Mn3Tl2Te6O18 (P-1)

The starting structure is that of Cu3Tl2Se6O18 (P-1), with Cu replaced by Mn, and Se replaced by Te.

VASP relaxed the atoms and the lattice in PBE+U, with PBE PAW potentials (O, Mn_pv, Te, Tl_d), a 520 eV cutoff, Gaussian smearing of 0.05 eV, U = 3.9 eV on Mn d and 5×3×3 k-points along the computed cell's own vectors. r2SCAN was run once at that geometry, with no U, from the same starting spins. The spins are collinear and spin–orbit coupling is left out, so no moment has an orbital part. An atom's moment is the part within a sphere round it, so the atoms' moments needn't add up to the cell's. In a test, such moments on V to Ni lay typically 0.2 to 0.4 μB from measured ordered moments. In a test, a search of spin orders like the one below ended with antiparallel spins for three in four known antiferromagnets, and with parallel ones for seven in eight ferromagnets.

Computing times, on virtual CPUs of a shared server
Method | k-points | Work | Runs | Total CPU time
PBE+U (VASP) | 5×3×3 | 1 cell of 29 atoms, relaxed | 6 | 7.3 h
r2SCAN (VASP) | 5×3×3 | 1 cell of 29 atoms, fixed geometry | 1 | 2.7 h
A total includes any relaxation, mostly from another method's geometry, and further runs for band edges, spin states, other properties or references, whose cells and meshes can differ.

The PBE+U formation energy is against the pure elements, each relaxed by the same method but with no U on Mn. It includes the fitted corrections of Wang et al. (2021) that the Materials Project uses: −0.687 eV for each O and −1.668 eV for each Mn. In a test on known compounds, such values lay typically 0.05 eV per atom from measured enthalpies, and over 0.18 in one case of ten. It doesn't show whether the crystal is stable against other compounds.

Property | Method and value
Net spin moment of the 29-atom cell | PBE+U gives 5.00 μB, r2SCAN gives 5.00 μB
Formation energy | PBE+U gives −1.541 eV/atom
Volume | PBE+U gives 16.54 Å³ per atom

In PBE+U the state given has antiparallel spins that don't cancel, and a gap at the computed k-points. Its spins started with sizes of 5 μB on Mn. The crystal was first relaxed from a start with parallel spins, and two other patterns of signs were then tried at that geometry. The lower lay 6 meV per atom of Mn below the first state, so it was relaxed in its turn and is the one given. The first had parallel spins, with a net moment of 15.00 μB for this cell. So small a difference leaves the true order open. The relaxation kept the symmetry of the atoms and their starting spins. Any distortions of under 0.02 Å were then averaged out.

The crystal is triclinic, P-1 (No. 2), with a = 5.400 Å, b = 10.057 Å, c = 10.079 Å, α = 66.6°, β = 76.4°, γ = 74.9°. These and the sites are of the conventional cell, and the computed one has 29 atoms.

Element | Site | Position | Spin moment in PBE+U (μB) | Spin moment in r2SCAN (μB)
O | 2i | 0.1106, 0.3491, 0.0684 | 0.01 | 0.02
O | 2i | 0.4403, 0.4360, 0.4128 | 0.01 | 0.02
O | 2i | 0.2747, 0.1359, 0.9221 | 0.01 | 0.00
O | 2i | 0.9755, 0.0298, 0.1968 | 0.00 | −0.01
O | 2i | 0.1259, 0.4723, 0.7533 | 0.00 | 0.00
O | 2i | 0.3501, 0.7336, 0.0874 | −0.01 | −0.01
O | 2i | 0.5541, 0.3971, 0.1429 | 0.02 | 0.03
O | 2i | 0.4464, 0.1284, 0.6159 | 0.00 | 0.00
O | 2i | 0.0950, 0.7315, 0.4135 | 0.00 | 0.00
Mn | 2i | 0.1997, 0.5577, 0.0747 | 4.61 | 4.52
Mn | 1a | 0, 0, 0 | −4.57 | −4.44
Te | 2i | 0.3790, 0.1836, 0.0643 | 0.01 | 0.02
Te | 2i | 0.1299, 0.0856, 0.6070 | −0.01 | −0.02
Te | 2i | 0.7306, 0.3539, 0.3027 | 0.02 | 0.02
Tl | 2i | 0.4766, 0.3161, 0.6799 | 0.00 | 0.00